Relaxed structures from a DFT study of Be on Zr's site in ZrO2 (P21/c)

They can include metastable forms and reference structures, such as a clean host or a free molecule. Learned potentials proposed many of the starting structures, and made any amorphous part.

A periodic cell (BeO96Zr47, charge +2), relaxed in r2SCAN:
144
Lattice="-4.2916 10.4506 -5.2504 -4.2916 -10.4506 -5.2504 -6.8758 0 10.5295" pbc="T T T"
Be -8.429 -0.122 -8.864
O -9.195 1.194 -8.083
O -8.776 -1.318 -7.769
O -6.746 0.956 -7.285
O -6.928 -4.343 -7.059
Zr -10.382 -0.228 -6.769
Zr -8.115 -2.814 -6.377
Zr -8.175 2.407 -6.397
O -6.373 -1.653 -6.16
O -6.411 3.474 -6.081
O -4.608 -9.031 -5.511
O -4.537 -3.947 -5.39
O -9.692 1.278 -5.397
O -4.496 6.523 -5.354
O -4.488 1.265 -5.347
O -9.217 -1.275 -5.143
O -4.194 9.381 -4.98
O -7.267 1.569 -4.643
O -7.338 -3.471 -4.476
O -7.366 6.913 -4.457
Zr -5.598 -7.688 -4.183
Zr -5.615 -2.414 -4.159
Zr -5.647 2.829 -4.168
Zr -10.777 -2.407 -4.139
Zr -5.667 8.049 -4.147
Zr -8.515 -5.015 -3.751
Zr -8.528 0.193 -3.751
Zr -3.382 -5.032 -3.741
Zr -3.355 0.227 -3.687
Zr -8.563 5.426 -3.725
Zr -3.397 5.448 -3.709
O -6.81 -6.119 -3.454
O -12.005 -0.948 -3.35
O -6.813 -0.917 -3.442
O -6.86 4.277 -3.422
O -4.956 -3.895 -2.762
O -10.101 1.316 -2.753
O -10.102 -3.894 -2.737
O -4.972 1.353 -2.746
O -4.975 6.574 -2.734
O -4.503 -6.618 -2.539
O -4.481 -1.353 -2.521
O -9.63 -1.35 -2.515
O -9.645 3.858 -2.494
O -4.489 3.903 -2.521
O -7.746 0.912 -1.874
O -2.64 -4.373 -1.822
O -7.764 -4.339 -1.843
O -12.927 0.907 -1.799
O -2.658 0.87 -1.803
O -7.786 6.11 -1.83
Zr -6.074 -5.464 -1.546
Zr -11.213 -0.207 -1.508
Zr -6.038 -0.222 -1.536
Zr -6.065 5.009 -1.521
Zr -3.825 -2.85 -1.104
Zr -8.925 -2.82 -1.129
Zr -8.948 2.379 -1.111
Zr -3.836 2.406 -1.101
Zr -8.988 7.6 -1.089
O -7.267 -6.942 -0.782
O -2.095 -1.77 -0.828
O -7.24 -1.725 -0.804
O -7.257 3.503 -0.784
O -2.119 3.511 -0.822
O -7.278 8.729 -0.774
O -12.429 3.43 -0.667
O -12.465 -1.594 -0.602
O -5.415 -3.985 -0.114
O -10.549 -3.948 -0.114
O -10.533 1.271 -0.1
O -5.408 1.266 -0.116
O -10.553 6.478 -0.083
O -5.384 6.498 -0.122
O -10.061 -6.483 0.117
O -4.899 -6.543 0.095
O -10.032 -1.288 0.101
O -4.919 -1.286 0.117
O -10.041 3.958 0.149
O -4.925 3.954 0.111
O -8.203 -8.766 0.799
O -8.218 -3.526 0.81
O -8.209 1.712 0.816
O -3.067 1.715 0.799
O -8.205 6.938 0.814
O -13.396 -3.352 0.952
Zr -11.528 -2.561 1.023
O -13.331 1.61 0.995
Zr -6.496 -7.65 1.107
Zr -6.485 -2.417 1.117
Zr -6.486 2.833 1.11
Zr -11.534 2.865 1.172
Zr -9.354 -5.06 1.548
Zr -9.383 0.214 1.512
Zr -4.268 0.217 1.518
Zr -9.402 5.484 1.564
O -7.714 -0.926 1.84
O -2.57 -0.917 1.84
O -13.623 0.497 1.837
O -7.695 -6.181 1.895
O -12.814 4.316 1.861
O -7.694 4.346 1.852
O -10.92 -3.935 2.522
O -5.848 -3.917 2.529
O -10.975 1.329 2.539
O -5.847 1.327 2.514
O -10.983 6.574 2.55
O -10.747 -1.357 2.655
O -5.343 3.874 2.732
O -10.507 -6.613 2.756
O -5.369 -1.362 2.758
O -10.467 3.891 2.777
O -10.505 9.113 2.838
O -3.493 0.9 3.417
O -8.636 -4.398 3.48
O -8.689 0.83 3.465
O -8.627 6.192 3.502
Zr -6.909 4.999 3.707
Zr -12.089 -5.455 3.753
Zr -6.923 -5.494 3.785
Zr -6.928 -0.237 3.751
Zr -12.083 5.009 3.76
Zr -11.933 -0.199 3.875
Zr -9.895 -8.079 4.134
Zr -4.691 2.383 4.147
Zr -9.817 -2.884 4.17
Zr -9.796 2.407 4.183
Zr -9.843 7.674 4.228
O -8.091 3.489 4.443
O -8.139 -1.749 4.454
O -6.259 1.268 5.134
O -10.914 -6.483 5.381
O -10.89 -1.272 5.384
O -5.808 -1.286 5.407
O -10.958 3.958 5.393
O -9.083 -3.516 6.067
O -9.069 1.758 6.098
Zr -7.366 -2.395 6.401
Zr -7.336 2.829 6.365
Zr -5.114 0.204 6.798
O -8.53 -0.88 7.101
O -8.521 4.389 7.054
O -6.677 1.319 7.738
Zr -7.786 -0.189 9.059

A periodic cell (BeO96Zr47, charge -1, atomic moments summing to 0.8 μB), relaxed in r2SCAN:
144
Lattice="-4.2916 10.4506 -5.2504 -4.2916 -10.4506 -5.2504 -6.8758 0 10.5295" pbc="T T T"
O -8.859 -1.439 -7.679
O -6.907 -4.329 -7.08
O -6.895 0.941 -6.882
Zr -10.286 -0.198 -6.795
Zr -8.116 -2.834 -6.354
Zr -8.216 2.452 -6.345
O -6.371 -1.741 -6.058
O -6.414 3.537 -6.042
O -4.701 -9.015 -5.526
O -4.533 -3.96 -5.36
O -4.528 1.258 -5.391
O -4.506 6.543 -5.371
O -9.702 1.275 -5.29
O -9.199 -1.264 -5.102
O -7.315 1.678 -4.507
O -7.347 -3.491 -4.415
O -7.301 6.991 -4.409
Zr -10.779 -2.399 -4.152
Zr -5.62 2.835 -4.167
Zr -5.577 -7.682 -4.124
Zr -5.622 -2.395 -4.137
Zr -5.524 8.149 -4.109
Zr -8.52 -5.018 -3.72
Zr -3.403 -5.005 -3.724
Zr -8.545 0.21 -3.714
Zr -3.381 0.219 -3.726
Zr -8.514 5.48 -3.713
Zr -3.38 5.455 -3.73
O -6.805 -6.108 -3.417
O -11.957 -0.89 -3.426
O -6.805 -0.883 -3.422
O -6.839 4.303 -3.415
O -4.968 1.343 -2.753
O -4.959 6.53 -2.757
O -10.11 -3.883 -2.729
O -4.951 -3.858 -2.724
O -10.115 1.347 -2.707
O -5.058 -9 -2.592
O -4.466 -6.5 -2.496
O -9.631 -1.343 -2.49
O -4.459 -1.335 -2.497
O -9.645 3.884 -2.479
O -4.482 3.874 -2.516
O -7.786 -4.34 -1.795
O -2.6 -4.308 -1.824
O -12.932 0.866 -1.836
O -7.77 0.901 -1.822
O -2.651 0.873 -1.818
O -7.772 6.102 -1.804
Zr -6.063 -5.423 -1.521
Zr -11.204 -0.216 -1.516
Zr -6.043 -0.213 -1.518
Zr -6.043 4.999 -1.522
Zr -8.974 -2.827 -1.083
Zr -3.757 -2.806 -1.069
Zr -8.979 2.4 -1.076
Zr -3.807 2.4 -1.094
Zr -8.957 7.62 -1.084
O -7.241 -6.948 -0.787
O -12.384 -1.721 -0.78
O -7.241 -1.729 -0.797
O -1.999 -1.707 -0.774
O -7.258 3.503 -0.787
O -2.143 3.551 -0.792
O -7.247 8.721 -0.796
O -10.548 -3.952 -0.096
O -5.352 -3.936 -0.105
O -10.544 1.25 -0.097
O -5.398 1.276 -0.112
O -10.543 6.473 -0.099
O -5.388 6.49 -0.113
O -10.07 -6.49 0.131
O -4.926 -6.48 0.142
O -10.056 -1.278 0.14
O -4.901 -1.259 0.125
O -4.924 3.96 0.121
O -10.116 3.915 0.155
O -8.217 -8.71 0.823
O -13.35 -3.491 0.83
O -8.207 -3.503 0.834
O -13.408 1.445 0.763
O -8.212 1.728 0.827
O -3.079 1.755 0.831
O -8.219 6.944 0.827
Be -13.889 -0.111 0.953
Zr -6.498 -7.617 1.133
Zr -11.638 -2.396 1.134
Zr -6.476 -2.398 1.115
Zr -11.749 2.741 1.119
Zr -6.484 2.834 1.113
Zr -9.395 0.216 1.533
Zr -4.24 0.229 1.539
Zr -9.425 5.422 1.539
Zr -9.411 -5.015 1.551
O -12.838 -0.859 1.834
O -7.671 -0.883 1.826
O -2.515 -0.85 1.81
O -7.686 4.342 1.833
O -7.694 -6.119 1.859
O -12.873 4.28 1.861
O -10.969 -3.887 2.536
O -5.822 -3.89 2.524
O -10.978 1.315 2.526
O -5.834 1.344 2.515
O -10.98 6.56 2.523
O -10.516 -6.584 2.763
O -10.493 -1.363 2.763
O -5.347 -1.351 2.75
O -10.523 3.861 2.763
O -5.346 3.882 2.752
O -10.49 9.102 2.754
O -8.651 -4.37 3.473
O -8.65 0.868 3.456
O -3.511 0.861 3.46
O -8.65 6.11 3.454
Zr -12.044 -0.265 3.738
Zr -6.913 -0.225 3.739
Zr -6.919 5.013 3.738
Zr -12.08 -5.463 3.768
Zr -6.933 -5.476 3.773
Zr -12.072 5.004 3.755
Zr -9.886 -8.118 4.181
Zr -9.825 -2.852 4.182
Zr -9.834 2.39 4.156
Zr -4.667 2.387 4.152
Zr -9.829 7.641 4.167
O -8.106 3.49 4.449
O -8.154 -6.995 4.501
O -8.104 -1.744 4.455
O -6.249 1.266 5.132
O -10.917 -6.491 5.407
O -10.915 -1.279 5.389
O -5.777 -1.281 5.376
O -10.933 3.967 5.387
O -10.732 9.371 5.428
O -9.065 -3.504 6.085
O -9.083 1.744 6.081
Zr -7.351 -2.389 6.383
Zr -7.346 2.834 6.366
Zr -5.098 0.211 6.768
O -8.531 -0.875 7.091
O -8.539 4.339 7.088
O -6.665 1.323 7.732
Zr -7.745 -0.165 9.029

A periodic cell (BeO96Zr47, charge +1, atomic moments summing to 0.9 μB), relaxed in r2SCAN:
144
Lattice="-4.2916 10.4506 -5.2504 -4.2916 -10.4506 -5.2504 -6.8758 0 10.5295" pbc="T T T"
Be -8.013 0.18 -8.073
O -9.18 1.294 -7.966
O -8.701 -1.25 -7.762
O -6.952 -4.379 -7.041
O -7.017 0.72 -6.886
Zr -10.398 -0.219 -6.751
Zr -8.106 -2.807 -6.368
Zr -8.133 2.42 -6.318
O -6.325 -1.78 -6.164
O -6.362 3.441 -6.077
O -4.608 -9.058 -5.522
O -4.544 -3.96 -5.38
O -4.52 6.471 -5.354
O -9.709 1.272 -5.344
O -4.536 1.275 -5.317
O -9.211 -1.266 -5.143
O -7.362 -3.454 -4.438
O -7.391 1.79 -4.38
O -7.355 6.971 -4.44
Zr -5.569 -7.701 -4.166
Zr -5.624 -2.404 -4.16
Zr -5.6 8.13 -4.178
Zr -10.768 -2.402 -4.141
Zr -5.64 2.853 -4.117
Zr -8.512 -5.024 -3.739
Zr -3.395 -5.025 -3.731
Zr -8.542 0.217 -3.727
Zr -3.374 0.221 -3.685
Zr -8.543 5.47 -3.722
Zr -3.404 5.464 -3.718
O -6.79 -6.117 -3.458
O -6.791 -0.844 -3.489
O -11.968 -0.886 -3.409
O -6.804 4.39 -3.445
O -4.961 -3.887 -2.754
O -10.108 -3.889 -2.73
O -10.122 1.339 -2.719
O -4.976 1.365 -2.722
O -4.962 6.637 -2.731
O -4.478 -6.592 -2.514
O -9.631 -1.347 -2.518
O -4.497 -1.346 -2.522
O -9.648 3.875 -2.489
O -4.483 3.914 -2.509
O -7.782 -4.367 -1.819
O -2.633 -4.365 -1.815
O -7.802 0.847 -1.788
O -12.954 0.882 -1.784
O -2.654 0.877 -1.81
O -7.804 6.105 -1.795
Zr -6.058 -5.458 -1.54
Zr -11.217 -0.206 -1.519
Zr -6.049 -0.211 -1.528
Zr -6.061 5.033 -1.516
Zr -8.938 -2.826 -1.128
Zr -3.823 -2.832 -1.091
Zr -8.959 2.388 -1.101
Zr -3.819 2.404 -1.09
Zr -8.999 7.617 -1.093
O -7.252 -6.954 -0.793
O -7.227 -1.76 -0.84
O -2.171 -1.683 -0.807
O -7.239 3.48 -0.822
O -2.101 3.499 -0.819
O -7.269 8.715 -0.792
O -12.421 -1.678 -0.712
O -12.434 3.444 -0.697
O -5.411 -3.962 -0.108
O -10.559 -3.949 -0.103
O -10.566 1.271 -0.08
O -5.402 1.271 -0.105
O -10.56 6.488 -0.091
O -5.392 6.5 -0.111
O -10.072 -6.477 0.114
O -4.911 -6.496 0.119
O -10.039 -1.277 0.098
O -4.935 -1.265 0.12
O -10.051 3.97 0.145
O -4.924 3.958 0.115
O -8.225 -8.713 0.823
O -8.232 -3.502 0.815
O -8.248 1.748 0.843
O -3.06 1.729 0.822
O -8.227 6.981 0.834
O -13.414 -3.341 0.949
O -13.349 1.572 0.929
Zr -11.561 -2.539 1.014
Zr -6.488 -7.632 1.114
Zr -6.495 -2.405 1.106
Zr -6.491 2.832 1.104
Zr -11.538 2.883 1.148
O -13.532 0.314 1.384
Zr -9.375 -5.037 1.549
Zr -9.43 0.217 1.526
Zr -4.26 0.218 1.522
Zr -9.396 5.492 1.569
O -7.729 -0.896 1.813
O -7.679 4.367 1.816
O -7.695 -6.142 1.874
O -2.535 -0.879 1.852
O -12.841 4.288 1.853
O -10.943 -3.912 2.524
O -5.853 -3.891 2.528
O -5.85 1.334 2.508
O -11.003 6.58 2.542
O -10.817 -1.317 2.634
O -11.046 1.359 2.563
O -10.518 -6.595 2.745
O -5.377 -1.349 2.739
O -5.347 3.874 2.731
O -10.473 3.898 2.767
O -3.514 0.885 3.447
O -8.659 -4.371 3.476
O -8.723 0.83 3.46
O -8.647 6.127 3.496
Zr -6.943 -0.219 3.727
Zr -6.93 5.003 3.706
Zr -12.1 -5.452 3.755
Zr -6.939 -5.473 3.769
Zr -12.077 5.007 3.766
Zr -12.063 -0.135 3.877
Zr -9.916 -8.072 4.106
Zr -9.863 -2.846 4.165
Zr -9.833 2.409 4.189
Zr -4.692 2.402 4.152
Zr -9.893 7.694 4.194
O -8.156 -1.738 4.43
O -8.095 3.462 4.419
O -6.266 1.273 5.12
O -11.017 9.117 5.263
O -10.909 -6.498 5.387
O -10.916 -1.253 5.375
O -5.813 -1.268 5.353
O -10.929 3.952 5.398
O -9.1 -3.501 6.062
O -9.085 1.754 6.091
Zr -7.354 2.835 6.348
Zr -7.369 -2.391 6.364
Zr -5.114 0.208 6.768
O -8.522 4.401 7.041
O -8.541 -0.882 7.088
O -6.679 1.332 7.715
O -6.19 -1.338 7.966
Zr -7.757 -0.205 9.026

A periodic cell (BeO48Zr23, charge +1, atomic moments summing to 0.9 μB), relaxed in r2SCAN:
72
Lattice="6.0144 -5.2253 -5.2696 6.0144 5.2253 -5.2696 3.4302 0 10.5104" pbc="T T T"
Be 12.319 -0.138 -8.886
O 8.566 0.941 -7.049
Zr 10.261 -0.264 -6.822
Zr 7.356 2.443 -6.324
O 9.055 -1.771 -5.986
O 10.928 1.27 -5.434
O 6.27 -1.253 -5.163
O 11.454 -1.264 -5.192
O 6.138 4.117 -5.024
O 8.156 -3.677 -4.337
O 8.091 1.851 -4.324
Zr 9.963 2.681 -4.268
Zr 9.976 -2.362 -4.158
Zr 12.164 0.207 -3.756
Zr 6.943 0.187 -3.739
O 8.675 -0.925 -3.463
O 5.431 -4.076 -2.885
O 5.375 1.302 -2.759
O 10.532 1.289 -2.775
O 5.848 -1.427 -2.565
O 11.045 -1.358 -2.556
O 5.853 3.861 -2.55
O 7.661 0.766 -1.783
O 2.562 0.903 -1.811
O 12.828 0.859 -1.83
O 7.671 -4.486 -1.525
Zr 4.279 -0.235 -1.543
Zr 9.435 -0.245 -1.543
Zr 14.589 -0.182 -1.506
Zr 6.549 -2.875 -1.179
Zr 6.546 2.377 -1.151
O 8.312 3.39 -0.953
O 8.286 -1.819 -0.871
O 3.017 -1.623 -0.644
O 4.927 1.266 -0.119
O 10.072 1.259 -0.134
O 5.454 -1.288 0.048
O 10.571 -1.265 0.099
O 12.414 1.688 0.753
O 7.226 1.782 0.812
O 7.185 -3.389 0.87
Zr 8.973 -2.394 1.086
Zr 8.989 2.808 1.084
Zr 6.054 0.212 1.486
Zr 11.207 0.227 1.519
O 1.961 0.323 1.508
O 7.869 4.391 1.749
O 7.793 -0.842 1.778
O 12.881 -0.951 1.863
O 9.679 -3.894 2.451
O 4.449 1.342 2.52
O 9.644 1.347 2.501
O 4.706 -1.337 2.597
O 10.094 -1.347 2.728
O 10.136 3.879 2.79
O 6.779 0.843 3.411
Zr 8.526 -0.208 3.725
Zr 3.405 -0.137 3.831
Zr 5.62 -2.843 4.142
Zr 10.735 -2.833 4.072
Zr 5.662 2.391 4.156
O 7.301 -1.698 4.428
O 7.383 3.46 4.411
O 9.162 -3.802 4.965
O 9.251 1.297 5.128
O 4.086 1.268 5.17
O 4.552 -1.27 5.372
O 6.428 1.676 6.033
Zr 8.175 -2.488 6.323
Zr 8.121 2.814 6.347
Zr 5.252 0.187 6.801
O 6.924 -0.972 7.13

A periodic cell (BeO48Zr23, charge +2), relaxed in HSE06:
72
Lattice="6.0144 -5.2253 -5.2696 6.0144 5.2253 -5.2696 3.4302 0 10.5104" pbc="T T T"
Be 12.18 -0.121 -8.861
O 8.558 0.946 -7.076
Zr 10.201 -0.29 -6.784
Zr 7.385 2.423 -6.33
O 9.029 -1.781 -5.942
O 10.938 1.27 -5.436
O 11.419 -1.281 -5.158
O 6.239 -1.234 -5.149
O 6.097 4.176 -4.962
O 8.125 1.806 -4.379
O 8.137 -3.603 -4.282
Zr 9.969 2.639 -4.271
Zr 9.941 -2.376 -4.12
Zr 12.179 0.163 -3.759
Zr 6.946 0.211 -3.737
O 8.674 -0.896 -3.436
O 5.392 -4.04 -2.83
O 5.386 1.322 -2.753
O 10.588 1.269 -2.787
O 5.831 -1.389 -2.554
O 11.015 -1.377 -2.527
O 5.802 3.892 -2.504
O 7.89 -4.28 -2.111
O 12.918 0.946 -1.939
O 2.565 0.92 -1.825
O 7.705 0.865 -1.834
Zr 4.251 -0.227 -1.529
Zr 9.414 -0.246 -1.55
Zr 14.596 -0.188 -1.492
Zr 6.478 -2.82 -1.197
Zr 6.526 2.379 -1.137
O 8.213 -1.772 -0.854
O 8.226 3.567 -0.897
O 3.011 -1.597 -0.595
O 10.098 1.264 -0.161
O 4.959 1.249 -0.117
O 5.464 -1.34 0.054
O 10.514 -1.291 0.115
O 7.348 -3.68 0.563
O 12.447 1.619 0.713
O 7.295 1.706 0.744
Zr 8.96 -2.428 1.053
Zr 8.995 2.8 1.106
Zr 6.101 0.217 1.475
Zr 11.198 0.203 1.513
O 7.723 -0.997 1.836
O 1.828 0.528 1.804
O 7.814 4.268 1.85
O 12.848 -0.987 1.914
O 9.695 -3.905 2.435
O 4.522 1.297 2.497
O 9.653 1.322 2.47
O 4.707 -1.365 2.628
O 10.073 -1.358 2.741
O 10.123 3.872 2.828
O 6.849 0.895 3.352
Zr 8.533 -0.227 3.73
Zr 3.541 -0.218 3.862
Zr 10.721 -2.833 4.087
Zr 5.672 -2.895 4.155
Zr 5.695 2.386 4.152
O 7.271 -1.65 4.498
O 7.339 3.531 4.482
O 9.143 -3.772 4.958
O 4.128 1.251 5.13
O 9.269 1.325 5.118
O 4.551 -1.293 5.4
O 6.453 1.641 6.007
Zr 8.154 -2.461 6.318
Zr 8.106 2.823 6.36
Zr 5.268 0.198 6.821
O 6.893 -1.001 7.185

A periodic cell (BeO48Zr23, charge +1, net moment 1 μB), relaxed in HSE06:
72
Lattice="6.0144 -5.2253 -5.2696 6.0144 5.2253 -5.2696 3.4302 0 10.5104" pbc="T T T"
O 8.549 0.88 -7.075
Zr 10.183 -0.287 -6.793
Zr 7.32 2.449 -6.355
O 9.034 -1.798 -5.98
O 10.929 1.246 -5.383
O 6.173 3.841 -5.303
O 6.261 -1.299 -5.155
O 11.424 -1.285 -5.167
O 8.125 -3.666 -4.37
O 8.105 1.806 -4.379
Zr 9.938 2.652 -4.283
Zr 9.961 -2.362 -4.156
Zr 6.931 0.193 -3.744
Zr 12.156 0.198 -3.731
O 8.665 -0.93 -3.459
Be 6.585 -5.054 -2.811
O 10.547 1.291 -2.763
O 5.398 1.375 -2.761
O 5.42 -3.943 -2.72
O 5.854 -1.365 -2.545
O 11.013 -1.361 -2.545
O 5.894 3.955 -2.516
O 12.859 0.883 -1.868
O 7.689 0.813 -1.822
O 2.547 0.884 -1.825
O 7.609 -4.522 -1.663
Zr 4.266 -0.236 -1.554
Zr 9.424 -0.241 -1.555
Zr 14.616 -0.223 -1.544
Zr 6.516 -2.822 -1.119
Zr 6.541 2.377 -1.14
O 8.268 -1.81 -0.866
O 8.281 3.44 -0.913
O 3.056 -1.682 -0.712
O 4.935 1.251 -0.12
O 10.098 1.264 -0.146
O 5.441 -1.303 0.064
O 10.53 -1.263 0.114
O 12.429 1.678 0.745
O 7.231 -3.462 0.81
O 7.252 1.736 0.773
Zr 8.964 -2.392 1.083
Zr 9.002 2.809 1.061
O 1.91 0.347 1.336
Zr 6.055 0.22 1.49
Zr 11.223 0.22 1.517
O 7.75 -0.893 1.799
O 7.828 4.325 1.789
O 12.906 -0.955 1.875
O 9.696 -3.894 2.428
O 4.443 1.332 2.509
O 9.647 1.336 2.477
O 4.649 -1.328 2.595
O 10.072 -1.355 2.732
O 10.157 3.872 2.68
O 6.794 0.881 3.381
Zr 8.514 -0.221 3.723
Zr 3.427 -0.148 3.843
Zr 5.648 -2.868 4.145
Zr 10.698 -2.849 4.059
Zr 5.671 2.403 4.174
O 7.298 -1.691 4.445
O 7.28 3.568 4.466
O 9.137 -3.835 4.946
O 9.247 1.221 5.12
O 4.092 1.268 5.15
O 4.554 -1.263 5.338
O 6.456 1.691 6.016
Zr 8.184 -2.486 6.318
Zr 8.17 2.874 6.307
Zr 5.282 0.198 6.779
O 6.956 -0.948 7.104

A periodic cell (BeO48Zr23), relaxed in HSE06:
72
Lattice="6.0144 -5.2253 -5.2696 6.0144 5.2253 -5.2696 3.4302 0 10.5104" pbc="T T T"
O 8.483 0.839 -7.088
Zr 10.275 -0.165 -6.832
Zr 7.356 2.402 -6.369
O 8.998 -1.844 -5.925
O 10.957 1.258 -5.327
O 11.39 -1.261 -5.157
O 6.279 -1.245 -5.178
O 6.33 3.996 -5.069
O 8.15 1.655 -4.525
Zr 4.765 -2.454 -4.157
Zr 9.942 -2.323 -4.155
Zr 9.821 2.811 -4.17
Zr 6.923 0.227 -3.765
Zr 12.127 0.26 -3.746
Be 7.085 4.668 -3.723
O 7.478 -4.116 -3.589
O 8.63 -0.963 -3.411
O 5.38 1.384 -2.775
O 10.544 1.352 -2.754
O 5.067 -3.732 -2.545
O 5.848 -1.281 -2.546
O 11.002 -1.318 -2.536
O 5.882 3.951 -2.538
O 7.799 -4.108 -2.157
O 7.737 0.967 -1.901
O 12.92 1.006 -1.94
O 2.501 0.905 -1.804
Zr 4.212 -0.211 -1.557
Zr 9.399 -0.201 -1.55
Zr 14.619 -0.165 -1.522
Zr 6.402 -2.801 -1.166
Zr 6.512 2.413 -1.149
O 3.059 -1.722 -0.787
O 8.158 -1.634 -0.805
O 8.151 3.633 -0.74
O 4.92 1.286 -0.156
O 10.092 1.295 -0.148
O 5.381 -1.278 0.092
O 10.531 -1.256 0.084
O 7.354 -3.634 0.566
O 7.278 1.707 0.727
O 12.456 1.67 0.738
Zr 8.947 -2.382 0.993
Zr 8.965 2.876 1.097
Zr 6.076 0.234 1.47
Zr 11.21 0.245 1.502
O 7.724 -0.951 1.836
O 2.526 -1.111 1.934
O 12.881 -0.95 1.9
O 7.761 4.303 1.89
O 9.678 -3.874 2.37
O 4.507 1.354 2.426
O 9.643 1.359 2.465
O 4.94 -1.307 2.737
O 10.06 -1.33 2.687
O 10.115 3.905 2.751
O 6.853 0.959 3.352
Zr 3.396 -0.243 3.659
Zr 8.51 -0.201 3.719
Zr 10.693 -2.766 3.995
Zr 5.676 2.412 4.148
Zr 5.659 -2.816 4.16
O 7.303 -1.629 4.496
O 7.365 3.608 4.513
O 9.198 -3.774 4.94
O 4.101 1.287 5.034
O 9.209 1.302 5.109
O 4.518 -1.262 5.371
O 6.428 1.725 6.015
Zr 8.157 2.907 6.358
Zr 5.246 0.224 6.737
O 6.923 -0.906 7.095

A periodic cell (BeO48Zr23, charge -1, net moment 1 μB), relaxed in HSE06:
72
Lattice="6.0144 -5.2253 -5.2696 6.0144 5.2253 -5.2696 3.4302 0 10.5104" pbc="T T T"
O 8.497 0.885 -7.08
Zr 10.276 -0.21 -6.801
Zr 7.312 -2.876 -6.371
Zr 7.35 2.415 -6.377
O 9 -1.742 -6.015
O 10.902 1.261 -5.317
O 11.339 -1.305 -5.101
O 6.234 -1.238 -5.132
O 6.431 4.154 -5.104
O 8.072 -3.784 -4.561
O 8.111 1.727 -4.466
Zr 9.724 -2.467 -4.188
Zr 4.727 -2.469 -4.139
Zr 9.802 2.825 -4.141
Zr 4.762 2.944 -4.126
Zr 6.909 0.231 -3.744
Zr 12.041 0.183 -3.738
O 8.591 -0.963 -3.41
O 5.357 1.326 -2.786
O 10.485 1.333 -2.748
O 5.217 -3.776 -2.586
O 5.829 -1.294 -2.509
O 10.954 -1.348 -2.489
O 5.681 3.788 -2.408
O 2.538 0.899 -1.896
O 7.695 0.916 -1.861
O 12.835 0.918 -1.897
O 7.73 -4.246 -1.678
Zr 4.232 -0.207 -1.57
Zr 9.375 -0.237 -1.53
Zr 14.592 -0.159 -1.545
Zr 6.351 -2.783 -1.094
Zr 6.471 2.396 -1.115
O 3.058 -1.703 -0.779
O 8.154 -1.68 -0.777
O 8.196 3.527 -0.804
O 4.923 1.252 -0.15
O 10.067 1.262 -0.129
O 5.364 -1.279 0.131
O 10.52 -1.276 0.125
O 7.287 -3.595 0.686
O 7.258 1.704 0.781
O 12.397 1.703 0.784
Be 1.576 -0.106 0.922
Zr 8.95 -2.395 1.062
Zr 8.958 2.848 1.097
Zr 6.066 0.235 1.511
Zr 11.19 0.223 1.535
O 2.606 -0.853 1.827
O 12.891 -0.887 1.84
O 7.75 4.306 1.847
O 7.731 -0.939 1.852
O 9.676 -3.903 2.416
O 4.495 1.317 2.477
O 9.618 1.348 2.487
O 4.941 -1.364 2.748
O 10.057 -1.352 2.74
O 10.109 3.885 2.727
O 6.836 0.932 3.397
Zr 3.432 -0.26 3.714
Zr 8.525 -0.228 3.743
Zr 5.646 -2.852 4.175
Zr 5.68 2.418 4.164
O 7.277 -1.65 4.482
O 7.418 3.57 4.501
O 9.039 -3.765 4.933
O 4.111 1.27 5.079
O 9.224 1.336 5.118
O 4.512 -1.275 5.366
O 6.445 1.759 6.037
Zr 5.257 0.236 6.732
O 6.916 -0.92 7.082

A periodic cell (BeO48Zr23, charge -2), relaxed in HSE06:
72
Lattice="6.0144 -5.2253 -5.2696 6.0144 5.2253 -5.2696 3.4302 0 10.5104" pbc="T T T"
O 8.467 0.841 -7.072
Zr 10.272 -0.21 -6.841
Zr 7.305 2.423 -6.359
Zr 7.327 -2.889 -6.343
O 9.039 -1.727 -6.047
O 10.927 1.256 -5.339
O 6.16 3.852 -5.287
O 6.245 -1.285 -5.136
O 11.397 -1.27 -5.131
O 8.119 -3.519 -4.472
O 8.077 1.769 -4.437
Zr 9.813 -2.366 -4.194
Zr 9.796 2.859 -4.175
Zr 4.732 -2.497 -4.146
Zr 6.896 0.212 -3.755
Zr 12.052 0.222 -3.734
O 8.636 -0.871 -3.442
O 5.346 1.289 -2.784
O 10.481 1.361 -2.755
O 5.175 -3.798 -2.618
O 5.863 -1.337 -2.519
O 10.943 -1.326 -2.51
O 5.668 3.761 -2.447
O 7.756 -4.278 -1.965
O 12.826 0.914 -1.882
O 2.542 0.867 -1.847
O 7.673 0.896 -1.843
Zr 4.253 -0.252 -1.554
Zr 9.368 -0.224 -1.533
Zr 14.583 -0.217 -1.525
Zr 6.455 -2.888 -1.159
Zr 6.449 2.391 -1.139
O 3.06 -1.757 -0.817
O 8.187 -1.727 -0.816
O 8.193 3.515 -0.827
O 4.917 1.258 -0.147
O 10.053 1.266 -0.134
O 5.382 -1.282 0.109
O 10.499 -1.275 0.123
O 7.278 -3.57 0.721
O 7.242 1.716 0.784
O 12.376 1.707 0.783
Zr 8.954 -2.408 1.076
Zr 8.951 2.838 1.09
Zr 6.049 0.226 1.508
Zr 11.189 0.217 1.54
O 7.744 -0.924 1.82
O 12.872 -0.894 1.81
O 2.717 -0.755 1.785
Be 1.883 0.547 1.784
O 7.756 4.313 1.835
O 9.675 -3.912 2.437
O 9.595 1.348 2.49
O 4.507 1.361 2.483
O 10.061 -1.374 2.749
O 10.121 3.879 2.689
O 4.958 -1.343 2.763
O 6.822 0.901 3.401
Zr 8.521 -0.252 3.738
Zr 3.41 -0.236 3.751
Zr 5.632 -2.846 4.164
Zr 5.639 2.402 4.152
O 7.294 -1.689 4.47
O 7.249 3.579 4.467
O 9.086 -3.843 4.971
O 9.199 1.225 5.121
O 4.074 1.262 5.11
O 4.51 -1.275 5.373
O 6.413 1.715 6.028
Zr 8.148 2.899 6.343
Zr 5.245 0.21 6.766
O 6.936 -0.928 7.081
